Relaxed structures: Sb2TeSe

Biaxial strain was applied to Sb2TeSe in the (0001) plane. Positive strain is tensile. Indices refer to the conventional cell of the ordered crystal (P3m1). The atoms and the rest of the lattice relaxed, so that the only stress is the imposed one.

Sb2TeSe (P3m1), relaxed in PBE+D3(BJ) (VASP):
{"group": "P3m1", "cell": {"a": 4.193, "c": 22.711}, "sites": [["Sb", "1a", 0, 0, 0.1293], ["Sb", "1a", 0, 0, 0.8587], ["Sb", "1b", "1/3", "2/3", 0.4688], ["Sb", "1b", "1/3", "2/3", 0.7037], ["Sb", "1c", "2/3", "1/3", 0.305], ["Sb", "1c", "2/3", "1/3", 0.5391], ["Se", "1a", 0, 0, 0.3704], ["Se", "1a", 0, 0, 0.6382], ["Se", "1c", "2/3", "1/3", 0.781], ["Te", "1b", "1/3", "2/3", 0.2179], ["Te", "1b", "1/3", "2/3", 0.9359], ["Te", "1c", "2/3", "1/3", 0.052]]}

Sb2TeSe (P3m1), -1% biaxial strain in the (0001) plane, relaxed in PBE+D3(BJ) (VASP):
{"group": "P3m1", "cell": {"a": 4.15, "c": 22.969}, "sites": [["Sb", "1a", 0, 0, 0.1294], ["Sb", "1a", 0, 0, 0.8588], ["Sb", "1b", "1/3", "2/3", 0.4687], ["Sb", "1b", "1/3", "2/3", 0.7038], ["Sb", "1c", "2/3", "1/3", 0.3048], ["Sb", "1c", "2/3", "1/3", 0.539], ["Se", "1a", 0, 0, 0.3704], ["Se", "1a", 0, 0, 0.6382], ["Se", "1c", "2/3", "1/3", 0.7811], ["Te", "1b", "1/3", "2/3", 0.2178], ["Te", "1b", "1/3", "2/3", 0.9359], ["Te", "1c", "2/3", "1/3", 0.0522]]}

Sb2TeSe (P3m1), +1% biaxial strain in the (0001) plane, relaxed in PBE+D3(BJ) (VASP):
{"group": "P3m1", "cell": {"a": 4.234, "c": 22.452}, "sites": [["Sb", "1a", 0, 0, 0.1291], ["Sb", "1a", 0, 0, 0.8587], ["Sb", "1b", "1/3", "2/3", 0.4688], ["Sb", "1b", "1/3", "2/3", 0.7035], ["Sb", "1c", "2/3", "1/3", 0.3054], ["Sb", "1c", "2/3", "1/3", 0.5391], ["Se", "1a", 0, 0, 0.3705], ["Se", "1a", 0, 0, 0.6383], ["Se", "1c", "2/3", "1/3", 0.7809], ["Te", "1b", "1/3", "2/3", 0.218], ["Te", "1b", "1/3", "2/3", 0.9359], ["Te", "1c", "2/3", "1/3", 0.0518]]}

Sb2TeSe (P3m1), +2% biaxial strain in the (0001) plane, relaxed in PBE+D3(BJ) (VASP):
{"group": "P3m1", "cell": {"a": 4.276, "c": 22.211}, "sites": [["Sb", "1a", 0, 0, 0.129], ["Sb", "1a", 0, 0, 0.8585], ["Sb", "1b", "1/3", "2/3", 0.4691], ["Sb", "1b", "1/3", "2/3", 0.7034], ["Sb", "1c", "2/3", "1/3", 0.3056], ["Sb", "1c", "2/3", "1/3", 0.5393], ["Se", "1a", 0, 0, 0.3705], ["Se", "1a", 0, 0, 0.6384], ["Se", "1c", "2/3", "1/3", 0.7808], ["Te", "1b", "1/3", "2/3", 0.218], ["Te", "1b", "1/3", "2/3", 0.9357], ["Te", "1c", "2/3", "1/3", 0.0517]]}

Sb2TeSe (P3m1), +2% biaxial strain in the (0001) plane, other dimensions held, relaxed in PBE+D3(BJ) (VASP):
{"group": "P3m1", "cell": {"a": 4.276, "c": 22.71}, "sites": [["Sb", "1a", 0, 0, 0.1301], ["Sb", "1a", 0, 0, 0.8579], ["Sb", "1b", "1/3", "2/3", 0.4695], ["Sb", "1b", "1/3", "2/3", 0.7039], ["Sb", "1c", "2/3", "1/3", 0.3049], ["Sb", "1c", "2/3", "1/3", 0.5385], ["Se", "1a", 0, 0, 0.3688], ["Se", "1a", 0, 0, 0.6398], ["Se", "1c", "2/3", "1/3", 0.7807], ["Te", "1b", "1/3", "2/3", 0.2182], ["Te", "1b", "1/3", "2/3", 0.9338], ["Te", "1c", "2/3", "1/3", 0.054]]}
